Relaxed structures: TaMoN2

In TaMoN2, one Mo atom in 9 (site 2 of 3) was replaced by V, In or Sn. All runs used one cell of 36 atoms, in which the atoms and the lattice relaxed.

TaMoN2 (P3), relaxed in r2SCAN:
{"group": "P3", "cell": {"a": 5.17, "c": 5.759}, "sites": [["Mo", "1b", "1/3", "2/3", 0.5001], ["Mo", "1c", "2/3", "1/3", 0.5], ["Mo", "1c", "2/3", "1/3", 0], ["N", "3d", 0.0018, 0.6113, 0.2514], ["N", "3d", 0.0019, 0.6113, 0.7485], ["Ta", "1a", 0, 0, 0.2488], ["Ta", "1a", 0, 0, 0.7512], ["Ta", "1b", "1/3", "2/3", 0.0001]]}

TaMoN2 (started in P3), relaxed in PBEsol:
{"group": "P-6", "cell": {"a": 5.139, "c": 5.727}, "sites": [["Mo", "1c", "1/3", "2/3", 0], ["Mo", "1e", "2/3", "1/3", 0], ["Mo", "1f", "2/3", "1/3", 0.5], ["N", "6l", 0.0008, 0.3923, 0.2481], ["Ta", "1d", "1/3", "2/3", 0.5], ["Ta", "2g", 0, 0, 0.2506]]}

V substituting for Mo (site 2 of 3) in TaMoN2 (P3), 1 in 9, relaxed in r2SCAN:
{"group": "R3", "cell": {"a": 8.937, "c": 17.201}, "sites": [["Mo", "3a", 0, 0, 0.1662], ["Mo", "3a", 0, 0, 0.5005], ["Mo", "9b", 0, 0.3346, 0.3333], ["Mo", "9b", 0.0008, 0.3319, 0.8333], ["N", "9b", 0.2004, 0.072, 0.752], ["N", "9b", 0.2006, 0.0724, 0.9147], ["N", "9b", 0.2023, 0.074, 0.0834], ["N", "9b", 0.2024, 0.0731, 0.5831], ["N", "9b", 0.2027, 0.0739, 0.2498], ["N", "9b", 0.2029, 0.0734, 0.4171], ["Ta", "3a", 0, 0, 0.3335], ["Ta", "3a", 0, 0, 0.6685], ["Ta", "3a", 0, 0, 0.998], ["Ta", "9b", 0.0008, 0.6672, 0.5835], ["Ta", "9b", 0.0011, 0.667, 0.4165], ["V", "3a", 0, 0, 0.8332]]}

V substituting for Mo (site 2 of 3) in TaMoN2 (P3), 1 in 9, relaxed in PBEsol:
{"group": "R3", "cell": {"a": 8.885, "c": 17.105}, "sites": [["Mo", "3a", 0, 0, 0.1663], ["Mo", "3a", 0, 0, 0.5005], ["Mo", "9b", 0, 0.3346, 0.3333], ["Mo", "9b", 0.0007, 0.332, 0.8333], ["N", "9b", 0.2001, 0.0706, 0.7521], ["N", "9b", 0.2002, 0.0709, 0.9144], ["N", "9b", 0.2021, 0.0725, 0.0836], ["N", "9b", 0.2022, 0.0716, 0.583], ["N", "9b", 0.2026, 0.0724, 0.2496], ["N", "9b", 0.2026, 0.464, 0.084], ["Ta", "3a", 0, 0, 0.3335], ["Ta", "3a", 0, 0, 0.6684], ["Ta", "3a", 0, 0, 0.9981], ["Ta", "9b", 0.0009, 0.6673, 0.5833], ["Ta", "9b", 0.0011, 0.667, 0.4167], ["V", "3a", 0, 0, 0.8332]]}

In substituting for Mo (site 2 of 3) in TaMoN2 (P3), 1 in 9, relaxed in r2SCAN:
{"group": "R3", "cell": {"a": 8.991, "c": 17.378}, "sites": [["In", "3a", 0, 0, 0.8336], ["Mo", "3a", 0, 0, 0.1662], ["Mo", "3a", 0, 0, 0.4996], ["Mo", "9b", 0.0005, 0.3325, 0.3334], ["Mo", "9b", 0.001, 0.336, 0.8333], ["N", "9b", 0.1991, 0.4575, 0.588], ["N", "9b", 0.2, 0.4572, 0.4128], ["N", "9b", 0.2018, 0.0735, 0.4161], ["N", "9b", 0.2021, 0.074, 0.5825], ["N", "9b", 0.2021, 0.0755, 0.2493], ["N", "9b", 0.2023, 0.075, 0.0847], ["Ta", "3a", 0, 0, 0.0014], ["Ta", "3a", 0, 0, 0.3324], ["Ta", "3a", 0, 0, 0.6657], ["Ta", "9b", 0.002, 0.6679, 0.2506], ["Ta", "9b", 0.0022, 0.6684, 0.0829]]}

In substituting for Mo (site 2 of 3) in TaMoN2 (P3), 1 in 9, relaxed in PBEsol:
{"group": "R3", "cell": {"a": 8.946, "c": 17.258}, "sites": [["In", "3a", 0, 0, 0.5002], ["Mo", "3a", 0, 0, 0.1665], ["Mo", "3a", 0, 0, 0.8328], ["Mo", "9b", 0.0001, 0.3317, 0], ["Mo", "9b", 0.0003, 0.3351, 0.5], ["N", "9b", 0.1979, 0.457, 0.2547], ["N", "9b", 0.1988, 0.4565, 0.0793], ["N", "9b", 0.2016, 0.0721, 0.0832], ["N", "9b", 0.202, 0.0725, 0.2491], ["N", "9b", 0.2021, 0.0739, 0.9157], ["N", "9b", 0.2024, 0.0733, 0.7515], ["Ta", "3a", 0, 0, 0.3324], ["Ta", "3a", 0, 0, 0.6681], ["Ta", "3a", 0, 0, 0.9992], ["Ta", "9b", 0.0022, 0.6683, 0.917], ["Ta", "9b", 0.0024, 0.669, 0.7498]]}

Sn substituting for Mo (site 2 of 3) in TaMoN2 (P3), 1 in 9, relaxed in r2SCAN:
{"group": "R3", "cell": {"a": 8.991, "c": 17.45}, "sites": [["Mo", "3a", 0, 0, 0.166], ["Mo", "3a", 0, 0, 0.4995], ["Mo", "9b", 0.0013, 0.3367, 0], ["Mo", "9b", 0.0014, 0.3384, 0.8334], ["N", "9b", 0.1985, 0.4576, 0.5885], ["N", "9b", 0.2002, 0.4575, 0.4127], ["N", "9b", 0.2017, 0.0752, 0.2493], ["N", "9b", 0.2018, 0.0739, 0.4161], ["N", "9b", 0.2029, 0.0745, 0.0845], ["N", "9b", 0.203, 0.0749, 0.5823], ["Sn", "3a", 0, 0, 0.8338], ["Ta", "3a", 0, 0, 0.0026], ["Ta", "3a", 0, 0, 0.3324], ["Ta", "3a", 0, 0, 0.6648], ["Ta", "9b", 0.0002, 0.6649, 0.7493], ["Ta", "9b", 0.0013, 0.6677, 0.2509]]}

Sn substituting for Mo (site 2 of 3) in TaMoN2 (P3), 1 in 9, relaxed in PBEsol:
{"group": "R3", "cell": {"a": 8.948, "c": 17.35}, "sites": [["Mo", "3a", 0, 0, 0.166], ["Mo", "3a", 0, 0, 0.4996], ["Mo", "9b", 0, 0.3364, 0.8334], ["Mo", "9b", 0.0016, 0.3305, 0.3333], ["N", "9b", 0.1961, 0.4557, 0.5896], ["N", "9b", 0.198, 0.4554, 0.4116], ["N", "9b", 0.2014, 0.0725, 0.4166], ["N", "9b", 0.2017, 0.074, 0.2487], ["N", "9b", 0.2028, 0.0733, 0.5821], ["N", "9b", 0.203, 0.0728, 0.0849], ["Sn", "3a", 0, 0, 0.8338], ["Ta", "3a", 0, 0, 0.0027], ["Ta", "3a", 0, 0, 0.3324], ["Ta", "3a", 0, 0, 0.6648], ["Ta", "9b", 0.0004, 0.6646, 0.7494], ["Ta", "9b", 0.0016, 0.6678, 0.2507]]}
